Relaxed structures: Mg8SSe7

Biaxial strain was applied to Mg8SSe7 in the (0001) plane. Positive strain is tensile. The atoms and the rest of the lattice relaxed, so that the only stress is the imposed one.

Mg8SSe7 (P3m1), relaxed in HSE06 (VASP):
{"group": "P3m1", "cell": {"a": 4.196, "c": 27.031}, "sites": [["Mg", "1a", 0, 0, 0.121], ["Mg", "1a", 0, 0, 0.3739], ["Mg", "1a", 0, 0, 0.6267], ["Mg", "1a", 0, 0, 0.8796], ["Mg", "1c", "2/3", "1/3", 0.2474], ["Mg", "1c", "2/3", "1/3", 0.5003], ["Mg", "1c", "2/3", "1/3", 0.7531], ["Mg", "1c", "2/3", "1/3", 0.9947], ["S", "1a", 0, 0, 0.9701], ["Se", "1a", 0, 0, 0.2164], ["Se", "1a", 0, 0, 0.4693], ["Se", "1a", 0, 0, 0.7221], ["Se", "1c", "2/3", "1/3", 0.09], ["Se", "1c", "2/3", "1/3", 0.3429], ["Se", "1c", "2/3", "1/3", 0.5957], ["Se", "1c", "2/3", "1/3", 0.8485]]}

Mg8SSe7 (P3m1), -1.5% biaxial strain in the (0001) plane, relaxed in HSE06 (VASP):
{"group": "P3m1", "cell": {"a": 4.133, "c": 27.406}, "sites": [["Mg", "1a", 0, 0, 0.1218], ["Mg", "1a", 0, 0, 0.3746], ["Mg", "1a", 0, 0, 0.6274], ["Mg", "1a", 0, 0, 0.8803], ["Mg", "1c", "2/3", "1/3", 0.2482], ["Mg", "1c", "2/3", "1/3", 0.501], ["Mg", "1c", "2/3", "1/3", 0.7538], ["Mg", "1c", "2/3", "1/3", 0.9955], ["S", "1a", 0, 0, 0.9694], ["Se", "1a", 0, 0, 0.2157], ["Se", "1a", 0, 0, 0.4685], ["Se", "1a", 0, 0, 0.7213], ["Se", "1c", "2/3", "1/3", 0.0894], ["Se", "1c", "2/3", "1/3", 0.3422], ["Se", "1c", "2/3", "1/3", 0.5949], ["Se", "1c", "2/3", "1/3", 0.8477]]}

Mg8SSe7 (P3m1), -1.5% biaxial strain in the (0001) plane, relaxed in PBEsol (VASP):
{"group": "P3m1", "cell": {"a": 4.132, "c": 27.361}, "sites": [["Mg", "1a", 0, 0, 0.1216], ["Mg", "1a", 0, 0, 0.3746], ["Mg", "1a", 0, 0, 0.6275], ["Mg", "1a", 0, 0, 0.8805], ["Mg", "1c", "2/3", "1/3", 0.2481], ["Mg", "1c", "2/3", "1/3", 0.501], ["Mg", "1c", "2/3", "1/3", 0.7539], ["Mg", "1c", "2/3", "1/3", 0.9952], ["S", "1a", 0, 0, 0.9696], ["Se", "1a", 0, 0, 0.2156], ["Se", "1a", 0, 0, 0.4685], ["Se", "1a", 0, 0, 0.7214], ["Se", "1c", "2/3", "1/3", 0.0892], ["Se", "1c", "2/3", "1/3", 0.3421], ["Se", "1c", "2/3", "1/3", 0.595], ["Se", "1c", "2/3", "1/3", 0.8479]]}

Mg8SSe7 (P3m1), -1.5% biaxial strain in the (0001) plane, relaxed in r2SCAN (VASP):
{"group": "P3m1", "cell": {"a": 4.128, "c": 27.407}, "sites": [["Mg", "1a", 0, 0, 0.1219], ["Mg", "1a", 0, 0, 0.3747], ["Mg", "1a", 0, 0, 0.6274], ["Mg", "1a", 0, 0, 0.8803], ["Mg", "1c", "2/3", "1/3", 0.2483], ["Mg", "1c", "2/3", "1/3", 0.501], ["Mg", "1c", "2/3", "1/3", 0.7538], ["Mg", "1c", "2/3", "1/3", 0.9956], ["S", "1a", 0, 0, 0.9694], ["Se", "1a", 0, 0, 0.2157], ["Se", "1a", 0, 0, 0.4685], ["Se", "1a", 0, 0, 0.7212], ["Se", "1c", "2/3", "1/3", 0.0894], ["Se", "1c", "2/3", "1/3", 0.3421], ["Se", "1c", "2/3", "1/3", 0.5948], ["Se", "1c", "2/3", "1/3", 0.8476]]}

Mg8SSe7 (P3m1), -3% biaxial strain in the (0001) plane, relaxed in HSE06 (VASP):
{"group": "P3m1", "cell": {"a": 4.07, "c": 27.768}, "sites": [["Mg", "1a", 0, 0, 0.1226], ["Mg", "1a", 0, 0, 0.3754], ["Mg", "1a", 0, 0, 0.6281], ["Mg", "1a", 0, 0, 0.8809], ["Mg", "1c", "2/3", "1/3", 0.249], ["Mg", "1c", "2/3", "1/3", 0.5017], ["Mg", "1c", "2/3", "1/3", 0.7544], ["Mg", "1c", "2/3", "1/3", 0.9963], ["S", "1a", 0, 0, 0.9688], ["Se", "1a", 0, 0, 0.2151], ["Se", "1a", 0, 0, 0.4678], ["Se", "1a", 0, 0, 0.7205], ["Se", "1c", "2/3", "1/3", 0.0887], ["Se", "1c", "2/3", "1/3", 0.3415], ["Se", "1c", "2/3", "1/3", 0.5942], ["Se", "1c", "2/3", "1/3", 0.8469]]}

Mg8SSe7 (P3m1), -3% biaxial strain in the (0001) plane, relaxed in PBEsol (VASP):
{"group": "P3m1", "cell": {"a": 4.069, "c": 27.748}, "sites": [["Mg", "1a", 0, 0, 0.1225], ["Mg", "1a", 0, 0, 0.3754], ["Mg", "1a", 0, 0, 0.6282], ["Mg", "1a", 0, 0, 0.8811], ["Mg", "1c", "2/3", "1/3", 0.2489], ["Mg", "1c", "2/3", "1/3", 0.5018], ["Mg", "1c", "2/3", "1/3", 0.7546], ["Mg", "1c", "2/3", "1/3", 0.9961], ["S", "1a", 0, 0, 0.9689], ["Se", "1a", 0, 0, 0.2149], ["Se", "1a", 0, 0, 0.4678], ["Se", "1a", 0, 0, 0.7206], ["Se", "1c", "2/3", "1/3", 0.0885], ["Se", "1c", "2/3", "1/3", 0.3413], ["Se", "1c", "2/3", "1/3", 0.5942], ["Se", "1c", "2/3", "1/3", 0.847]]}

Mg8SSe7 (P3m1), -3% biaxial strain in the (0001) plane, relaxed in r2SCAN (VASP):
{"group": "P3m1", "cell": {"a": 4.065, "c": 27.752}, "sites": [["Mg", "1a", 0, 0, 0.1227], ["Mg", "1a", 0, 0, 0.3754], ["Mg", "1a", 0, 0, 0.6281], ["Mg", "1a", 0, 0, 0.8809], ["Mg", "1c", "2/3", "1/3", 0.249], ["Mg", "1c", "2/3", "1/3", 0.5017], ["Mg", "1c", "2/3", "1/3", 0.7545], ["Mg", "1c", "2/3", "1/3", 0.9964], ["S", "1a", 0, 0, 0.9688], ["Se", "1a", 0, 0, 0.2151], ["Se", "1a", 0, 0, 0.4678], ["Se", "1a", 0, 0, 0.7205], ["Se", "1c", "2/3", "1/3", 0.0887], ["Se", "1c", "2/3", "1/3", 0.3414], ["Se", "1c", "2/3", "1/3", 0.5941], ["Se", "1c", "2/3", "1/3", 0.8468]]}

Mg8SSe7 (P3m1), -4.5% biaxial strain in the (0001) plane, relaxed in HSE06 (VASP):
{"group": "P3m1", "cell": {"a": 4.007, "c": 28.107}, "sites": [["Mg", "1a", 0, 0, 0.1234], ["Mg", "1a", 0, 0, 0.3761], ["Mg", "1a", 0, 0, 0.6287], ["Mg", "1a", 0, 0, 0.8814], ["Mg", "1c", "2/3", "1/3", 0.2497], ["Mg", "1c", "2/3", "1/3", 0.5024], ["Mg", "1c", "2/3", "1/3", 0.755], ["Mg", "1c", "2/3", "1/3", 0.997], ["S", "1a", 0, 0, 0.9681], ["Se", "1a", 0, 0, 0.2145], ["Se", "1a", 0, 0, 0.4671], ["Se", "1a", 0, 0, 0.7198], ["Se", "1c", "2/3", "1/3", 0.0881], ["Se", "1c", "2/3", "1/3", 0.3408], ["Se", "1c", "2/3", "1/3", 0.5935], ["Se", "1c", "2/3", "1/3", 0.8461]]}

Mg8SSe7 (P3m1), -4.5% biaxial strain in the (0001) plane, relaxed in PBEsol (VASP):
{"group": "P3m1", "cell": {"a": 4.006, "c": 28.114}, "sites": [["Mg", "1a", 0, 0, 0.1233], ["Mg", "1a", 0, 0, 0.3761], ["Mg", "1a", 0, 0, 0.6289], ["Mg", "1a", 0, 0, 0.8817], ["Mg", "1c", "2/3", "1/3", 0.2497], ["Mg", "1c", "2/3", "1/3", 0.5025], ["Mg", "1c", "2/3", "1/3", 0.7552], ["Mg", "1c", "2/3", "1/3", 0.9969], ["S", "1a", 0, 0, 0.9682], ["Se", "1a", 0, 0, 0.2143], ["Se", "1a", 0, 0, 0.467], ["Se", "1a", 0, 0, 0.7198], ["Se", "1c", "2/3", "1/3", 0.0879], ["Se", "1c", "2/3", "1/3", 0.3406], ["Se", "1c", "2/3", "1/3", 0.5934], ["Se", "1c", "2/3", "1/3", 0.8462]]}

Mg8SSe7 (P3m1), -4.5% biaxial strain in the (0001) plane, relaxed in r2SCAN (VASP):
{"group": "P3m1", "cell": {"a": 4.002, "c": 28.086}, "sites": [["Mg", "1a", 0, 0, 0.1234], ["Mg", "1a", 0, 0, 0.3761], ["Mg", "1a", 0, 0, 0.6287], ["Mg", "1a", 0, 0, 0.8814], ["Mg", "1c", "2/3", "1/3", 0.2497], ["Mg", "1c", "2/3", "1/3", 0.5024], ["Mg", "1c", "2/3", "1/3", 0.7551], ["Mg", "1c", "2/3", "1/3", 0.9971], ["S", "1a", 0, 0, 0.9681], ["Se", "1a", 0, 0, 0.2145], ["Se", "1a", 0, 0, 0.4671], ["Se", "1a", 0, 0, 0.7198], ["Se", "1c", "2/3", "1/3", 0.0881], ["Se", "1c", "2/3", "1/3", 0.3408], ["Se", "1c", "2/3", "1/3", 0.5934], ["Se", "1c", "2/3", "1/3", 0.8461]]}

Mg8SSe7 (P3m1), -4.5% biaxial strain in the (0001) plane, other dimensions held, relaxed in HSE06 (VASP):
{"group": "P3m1", "cell": {"a": 4.007, "c": 27.032}, "sites": [["Mg", "1a", 0, 0, 0.1224], ["Mg", "1a", 0, 0, 0.3752], ["Mg", "1a", 0, 0, 0.628], ["Mg", "1a", 0, 0, 0.8809], ["Mg", "1c", "2/3", "1/3", 0.2488], ["Mg", "1c", "2/3", "1/3", 0.5016], ["Mg", "1c", "2/3", "1/3", 0.7544], ["Mg", "1c", "2/3", "1/3", 0.9959], ["S", "1a", 0, 0, 0.9693], ["Se", "1a", 0, 0, 0.2151], ["Se", "1a", 0, 0, 0.4679], ["Se", "1a", 0, 0, 0.7207], ["Se", "1c", "2/3", "1/3", 0.0887], ["Se", "1c", "2/3", "1/3", 0.3415], ["Se", "1c", "2/3", "1/3", 0.5943], ["Se", "1c", "2/3", "1/3", 0.8471]]}

Mg8SSe7 (P3m1), -4.5% biaxial strain in the (0001) plane, other dimensions held, relaxed in PBEsol (VASP):
{"group": "P3m1", "cell": {"a": 4.006, "c": 26.951}, "sites": [["Mg", "1a", 0, 0, 0.1221], ["Mg", "1a", 0, 0, 0.3751], ["Mg", "1a", 0, 0, 0.628], ["Mg", "1a", 0, 0, 0.8811], ["Mg", "1c", "2/3", "1/3", 0.2486], ["Mg", "1c", "2/3", "1/3", 0.5016], ["Mg", "1c", "2/3", "1/3", 0.7545], ["Mg", "1c", "2/3", "1/3", 0.9956], ["S", "1a", 0, 0, 0.9696], ["Se", "1a", 0, 0, 0.215], ["Se", "1a", 0, 0, 0.4679], ["Se", "1a", 0, 0, 0.7209], ["Se", "1c", "2/3", "1/3", 0.0885], ["Se", "1c", "2/3", "1/3", 0.3415], ["Se", "1c", "2/3", "1/3", 0.5944], ["Se", "1c", "2/3", "1/3", 0.8474]]}

Mg8SSe7 (P3m1), -4.5% biaxial strain in the (0001) plane, other dimensions held, relaxed in r2SCAN (VASP):
{"group": "P3m1", "cell": {"a": 4.002, "c": 27.047}, "sites": [["Mg", "1a", 0, 0, 0.1225], ["Mg", "1a", 0, 0, 0.3752], ["Mg", "1a", 0, 0, 0.6279], ["Mg", "1a", 0, 0, 0.8808], ["Mg", "1c", "2/3", "1/3", 0.2489], ["Mg", "1c", "2/3", "1/3", 0.5016], ["Mg", "1c", "2/3", "1/3", 0.7543], ["Mg", "1c", "2/3", "1/3", 0.9961], ["S", "1a", 0, 0, 0.9692], ["Se", "1a", 0, 0, 0.2152], ["Se", "1a", 0, 0, 0.4679], ["Se", "1a", 0, 0, 0.7206], ["Se", "1c", "2/3", "1/3", 0.0888], ["Se", "1c", "2/3", "1/3", 0.3415], ["Se", "1c", "2/3", "1/3", 0.5942], ["Se", "1c", "2/3", "1/3", 0.847]]}
